Relaxed structures: Cu5Ge

One point defect at a time was put into Cu5Ge: Cu vacancy (site 1 of 3); Ge-on-Cu antisite (site 2 of 3); Cu-on-Ge antisite. The perfect cell has 36 atoms. Its lattice was held, and the atoms relaxed.

A neutral Cu vacancy (site 1 of 3) in Cu5Ge (C2/m), 36-atom cell, relaxed in r2SCAN:
{"group": "C2/m", "cell": {"a": 10.761, "b": 11.06, "c": 8.098, "beta": 116.0}, "sites": [["Cu", "2d", 0, 0.5, 0.5], ["Cu", "4g", 0, 0.3321, 0], ["Cu", "4h", 0, 0.1663, 0.5], ["Cu", "4i", 0.0811, 0, 0.7459], ["Cu", "4i", 0.0815, 0.5, 0.2457], ["Cu", "4i", 0.1645, 0, 0.4909], ["Cu", "4i", 0.1656, 0.5, 0.9943], ["Cu", "8j", 0.0814, 0.1656, 0.2438], ["Cu", "8j", 0.0824, 0.3324, 0.7461], ["Cu", "8j", 0.1629, 0.1648, 0.9949], ["Cu", "8j", 0.1644, 0.3339, 0.4951], ["Ge", "4i", 0.2428, 0, 0.2414], ["Ge", "8j", 0.2499, 0.334, 0.2492]]}

A neutral Cu vacancy (site 1 of 3) in Cu5Ge (C2/m), 36-atom cell, relaxed in PBEsol:
{"group": "C2/m", "cell": {"a": 10.72, "b": 10.992, "c": 8.083, "beta": 116.03}, "sites": [["Cu", "2d", 0, 0.5, 0.5], ["Cu", "4g", 0, 0.3324, 0], ["Cu", "4h", 0, 0.1664, 0.5], ["Cu", "4i", 0.0809, 0, 0.7468], ["Cu", "4i", 0.0816, 0.5, 0.2463], ["Cu", "4i", 0.1645, 0, 0.4915], ["Cu", "4i", 0.1657, 0.5, 0.9945], ["Cu", "8j", 0.0814, 0.1661, 0.2447], ["Cu", "8j", 0.0825, 0.3327, 0.7468], ["Cu", "8j", 0.1626, 0.1649, 0.9952], ["Cu", "8j", 0.1645, 0.334, 0.4956], ["Ge", "4i", 0.2414, 0, 0.2402], ["Ge", "8j", 0.25, 0.3341, 0.2493]]}

A neutral Ge-on-Cu antisite (site 2 of 3) in Cu5Ge (C2/m), 36-atom cell, relaxed in r2SCAN:
36
Lattice="2.3981 5.5298 4.8168 2.3981 -5.5298 4.8168 8.0972 0 -0.0655" pbc="T T T"
Cu 2.425 0 0.803
Cu 4.808 0 1.517
Cu 0.829 -1.826 1.6
Cu 0.829 1.826 1.6
Ge 3.295 -1.929 2.346
Ge 7.118 0 2.311
Ge 3.295 1.929 2.346
Cu 9.67 -3.681 3.163
Cu 5.614 -1.855 3.2
Ge 9.632 0 3.249
Cu 5.614 1.855 3.2
Cu 9.67 3.681 3.163
Cu 3.991 -3.695 4.029
Cu 8.028 -1.846 3.973
Cu 4.008 0 3.993
Cu 8.028 1.846 3.973
Cu 3.991 3.695 4.029
Cu 6.444 -3.683 4.766
Cu 2.413 -1.866 4.828
Cu 6.441 0 4.787
Cu 2.413 1.866 4.828
Cu 6.444 3.683 4.766
Cu 8.888 -3.676 5.545
Cu 8.888 3.676 5.545
Cu 4.851 -1.836 5.582
Cu 8.91 0 5.602
Cu 4.851 1.836 5.582
Cu 7.314 -1.813 6.363
Cu 3.268 0 6.413
Cu 7.314 1.813 6.363
Ge 9.694 -1.835 7.179
Ge 5.635 0 7.219
Ge 9.694 1.835 7.179
Cu 8.004 0 8.047
Cu 10.446 0 8.791
Cu 12.88 0 9.56

A neutral Ge-on-Cu antisite (site 2 of 3) in Cu5Ge (C2/m), 36-atom cell, relaxed in PBEsol:
36
Lattice="2.3924 5.4962 4.7967 2.3924 -5.4962 4.7967 8.0828 0 -0.0677" pbc="T T T"
Cu 2.419 0 0.799
Cu 4.797 0 1.513
Cu 0.823 -1.815 1.593
Cu 0.823 1.815 1.593
Ge 3.289 -1.92 2.338
Ge 7.103 0 2.299
Ge 3.289 1.92 2.338
Cu 9.655 -3.658 3.148
Cu 9.655 3.658 3.148
Cu 5.608 -1.845 3.186
Ge 9.622 0 3.232
Cu 5.608 1.845 3.186
Cu 3.99 -3.674 4.013
Cu 8.02 -1.832 3.954
Cu 4.004 0 3.975
Cu 8.02 1.832 3.954
Cu 3.99 3.674 4.013
Cu 6.432 -3.66 4.745
Cu 6.432 3.66 4.745
Cu 2.407 -1.855 4.809
Cu 6.43 0 4.763
Cu 2.407 1.855 4.809
Cu 8.864 -3.653 5.519
Cu 8.864 3.653 5.519
Cu 4.834 -1.824 5.557
Cu 8.883 0 5.578
Cu 4.834 1.824 5.557
Cu 7.294 -1.803 6.335
Cu 7.294 1.803 6.335
Cu 3.251 0 6.384
Ge 9.674 -1.826 7.147
Ge 9.674 1.826 7.147
Ge 5.62 0 7.186
Cu 7.991 0 8.012
Cu 10.43 0 8.754
Cu 12.856 0 9.519

A neutral Cu-on-Ge antisite in Cu5Ge (C2/m), 36-atom cell, relaxed in r2SCAN:
{"group": "C2/m", "cell": {"a": 10.761, "b": 11.06, "c": 8.098, "beta": 116.0}, "sites": [["Cu", "2a", 0, 0, 0], ["Cu", "4i", 0.0842, 0, 0.7553], ["Cu", "4i", 0.0855, 0.5, 0.2553], ["Cu", "4i", 0.1672, 0, 0.5002], ["Cu", "4i", 0.1701, 0.5, 0.0046], ["Cu", "4i", 0.2477, 0, 0.2475], ["Cu", "8j", 0.0843, 0.1649, 0.2519], ["Cu", "8j", 0.0861, 0.3336, 0.7561], ["Cu", "8j", 0.1667, 0.1651, 0.0032], ["Cu", "8j", 0.1683, 0.3329, 0.5043], ["Cu", "8j", 0.2496, 0.1664, 0.7494], ["Ge", "2d", 0, 0.5, 0.5], ["Ge", "4g", 0, 0.3307, 0], ["Ge", "4h", 0, 0.1672, 0.5]]}

A neutral Cu-on-Ge antisite in Cu5Ge (C2/m), 36-atom cell, relaxed in PBEsol:
{"group": "C2/m", "cell": {"a": 10.72, "b": 10.992, "c": 8.083, "beta": 116.03}, "sites": [["Cu", "2a", 0, 0, 0], ["Cu", "4i", 0.0843, 0, 0.7554], ["Cu", "4i", 0.0853, 0.5, 0.2549], ["Cu", "4i", 0.1675, 0, 0.5006], ["Cu", "4i", 0.1698, 0.5, 0.0041], ["Cu", "4i", 0.2479, 0, 0.2478], ["Cu", "8j", 0.0844, 0.1648, 0.2517], ["Cu", "8j", 0.0861, 0.3335, 0.7558], ["Cu", "8j", 0.1669, 0.1653, 0.0027], ["Cu", "8j", 0.1682, 0.3328, 0.5035], ["Cu", "8j", 0.2497, 0.1664, 0.7495], ["Ge", "2d", 0, 0.5, 0.5], ["Ge", "4g", 0, 0.3308, 0], ["Ge", "4h", 0, 0.1669, 0.5]]}
